Trigonal NaSbO3 from first principles

This crystal was derived from NaNbO3 (R3c) by replacing Nb by Sb.

LDA: plane-wave DFT (Quantum ESPRESSO), gave the structure
B3LYP: hybrid DFT (VASP), at the LDA geometry
MACE-MPA-0+D3(BJ): machine-learned potential, relaxed for itself
PBE: plane-wave DFT (VASP), relaxed for itself

Computing times, on virtual CPUs of a shared server
Method | k-points | One run
LDA (Quantum ESPRESSO) | 6×6×6 | 3.4 min on 2 CPUs
PBE (VASP) | 6×6×6 | not given
B3LYP (VASP) | 3×3×3 | not given
MACE-MPA-0+D3(BJ) | n/a | under 1 s on 1 CPU
One run is the wall time to compute the 10-atom cell from scratch, at fixed geometry with those k-points, plus any analysis of its bands, orbitals and charges, which differs between methods.

The relaxed crystal lies within 0.1 Å of the higher symmetry R-3c. In a test of crystals so near a higher symmetry, about one in twenty had stopped over 1 meV per atom short of its minimum.

data_NaSbO3
_symmetry_space_group_name_H-M 'R3c'
_symmetry_Int_Tables_number 161
_cell_length_a 5.419
_cell_length_b 5.419
_cell_length_c 13.24
_cell_angle_alpha 90
_cell_angle_beta 90
_cell_angle_gamma 120
loop_
_atom_site_label
_atom_site_fract_x
_atom_site_fract_y
_atom_site_fract_z
O1 0.0779 0.3341 0.0885
Na1 0 0 0.2573
Sb1 0 0 0.0057

Na has 3 O at 2.23 Å; Sb has 6 O at 1.97 to 1.98 Å.

At 0 K, MACE-MPA-0+D3(BJ) finds a vibration that is very soft or unstable.

Property | LDA | B3LYP | MACE-MPA-0+D3(BJ) | PBE
Band gap (eV) | 1.55 | 3.33 | n/a | 1.11
Formation energy (eV/atom) | −1.816 | n/a | −1.820 | −1.545
Volume per atom (Å³) | 11.22 | n/a | 11.59 | 11.95
Harmonic-mean electron mass (m_e) | 0.504 | n/a | n/a | 0.570
Harmonic-mean hole mass (m_e) | 3.71 | n/a | n/a | 2.95

In LDA the gap is direct; the valence edge is mainly O p; the conduction edge is mainly O p and Sb s. In GPAW, LDA gives a harmonic-mean hole mass of 2.90 m_e.

A sample of this composition has been made, with a cell that fits R-3 (Olmi and Sabelli, 1994).